Relaxed structures: In4Al4As7Sb

Biaxial strain was applied to In4Al4As7Sb in the (001) plane. Positive strain is tensile. Indices refer to the conventional cell of the ordered crystal (Pm). The atoms and the rest of the lattice relaxed, so that the only stress is the imposed one.

In4Al4As7Sb (Pm), -1% biaxial strain in the (001) plane, relaxed in PBE (VASP):
{"group": "Pm", "cell": {"a": 8.419, "b": 4.214, "c": 12.125, "beta": 90.02}, "sites": [["Al", "1a", 0.2438, 0, 0.1265], ["Al", "1b", 0.0034, 0.5, 0.3705], ["Al", "1b", 0.0039, 0.5, 0.8827], ["Al", "1b", 0.4948, 0.5, 0.3566], ["As", "1a", 0.0012, 0, 0.4827], ["As", "1a", 0.0129, 0, 0.9966], ["As", "1a", 0.4888, 0, 0.0125], ["As", "1b", 0.2348, 0.5, 0.7579], ["As", "1b", 0.2428, 0.5, 0.2431], ["As", "1b", 0.7548, 0.5, 0.2581], ["As", "1b", 0.7649, 0.5, 0.7624], ["In", "1a", 0.236, 0, 0.6268], ["In", "1a", 0.7578, 0, 0.1269], ["In", "1a", 0.7647, 0, 0.6279], ["In", "1b", 0.4963, 0.5, 0.8806], ["Sb", "1a", 0.4991, 0, 0.4881]]}

In4Al4As7Sb (Pm), -0.5% biaxial strain in the (001) plane, relaxed in PBE (VASP):
{"group": "Pm", "cell": {"a": 8.462, "b": 4.236, "c": 12.065, "beta": 90.02}, "sites": [["Al", "1a", 0.2439, 0, 0.1265], ["Al", "1b", 0.0033, 0.5, 0.3703], ["Al", "1b", 0.004, 0.5, 0.8828], ["Al", "1b", 0.4949, 0.5, 0.3568], ["As", "1a", 0.0011, 0, 0.4825], ["As", "1a", 0.0128, 0, 0.9966], ["As", "1a", 0.4889, 0, 0.0125], ["As", "1b", 0.2347, 0.5, 0.7578], ["As", "1b", 0.2431, 0.5, 0.2431], ["As", "1b", 0.7546, 0.5, 0.2581], ["As", "1b", 0.765, 0.5, 0.7625], ["In", "1a", 0.2358, 0, 0.6268], ["In", "1a", 0.7577, 0, 0.1269], ["In", "1a", 0.7648, 0, 0.628], ["In", "1b", 0.4963, 0.5, 0.8806], ["Sb", "1a", 0.4992, 0, 0.4883]]}

In4Al4As7Sb (Pm), +0.5% biaxial strain in the (001) plane, relaxed in PBE (VASP):
{"group": "Pm", "cell": {"a": 8.547, "b": 4.278, "c": 11.943, "beta": 90.02}, "sites": [["Al", "1a", 0.2441, 0, 0.1264], ["Al", "1b", 0.0032, 0.5, 0.3698], ["Al", "1b", 0.004, 0.5, 0.883], ["Al", "1b", 0.495, 0.5, 0.357], ["As", "1a", 0.001, 0, 0.482], ["As", "1a", 0.0127, 0, 0.9967], ["As", "1a", 0.4889, 0, 0.0124], ["As", "1b", 0.2346, 0.5, 0.7578], ["As", "1b", 0.2436, 0.5, 0.243], ["As", "1b", 0.7543, 0.5, 0.2582], ["As", "1b", 0.765, 0.5, 0.7627], ["In", "1a", 0.2354, 0, 0.6267], ["In", "1a", 0.7574, 0, 0.127], ["In", "1a", 0.7651, 0, 0.6281], ["In", "1b", 0.4962, 0.5, 0.8806], ["Sb", "1a", 0.4992, 0, 0.4885]]}

In4Al4As7Sb (Pm), +1% biaxial strain in the (001) plane, relaxed in PBE (VASP):
{"group": "Pm", "cell": {"a": 8.589, "b": 4.3, "c": 11.882, "beta": 90.02}, "sites": [["Al", "1a", 0.2442, 0, 0.1263], ["Al", "1b", 0.0032, 0.5, 0.3696], ["Al", "1b", 0.004, 0.5, 0.883], ["Al", "1b", 0.4951, 0.5, 0.3571], ["As", "1a", 0.001, 0, 0.4818], ["As", "1a", 0.0126, 0, 0.9968], ["As", "1a", 0.489, 0, 0.0124], ["As", "1b", 0.2346, 0.5, 0.7579], ["As", "1b", 0.2438, 0.5, 0.243], ["As", "1b", 0.7541, 0.5, 0.2582], ["As", "1b", 0.7651, 0.5, 0.7628], ["In", "1a", 0.2352, 0, 0.6267], ["In", "1a", 0.7573, 0, 0.1271], ["In", "1a", 0.7653, 0, 0.6281], ["In", "1b", 0.4962, 0.5, 0.8806], ["Sb", "1a", 0.4993, 0, 0.4886]]}

In4Al4As7Sb (Pm), +1% biaxial strain in the (001) plane, other dimensions held, relaxed in PBE (VASP):
{"group": "Pm", "cell": {"a": 8.589, "b": 4.3, "c": 12.006, "beta": 90.02}, "sites": [["Al", "1a", 0.2442, 0, 0.1263], ["Al", "1b", 0.0032, 0.5, 0.3698], ["Al", "1b", 0.0041, 0.5, 0.8828], ["Al", "1b", 0.4952, 0.5, 0.3573], ["As", "1a", 0.001, 0, 0.4822], ["As", "1a", 0.0125, 0, 0.9968], ["As", "1a", 0.4889, 0, 0.0123], ["As", "1b", 0.2347, 0.5, 0.7578], ["As", "1b", 0.2438, 0.5, 0.2431], ["As", "1b", 0.7542, 0.5, 0.2581], ["As", "1b", 0.765, 0.5, 0.7626], ["In", "1a", 0.2354, 0, 0.6267], ["In", "1a", 0.7573, 0, 0.1271], ["In", "1a", 0.7651, 0, 0.6281], ["In", "1b", 0.4961, 0.5, 0.8807], ["Sb", "1a", 0.4992, 0, 0.4885]]}
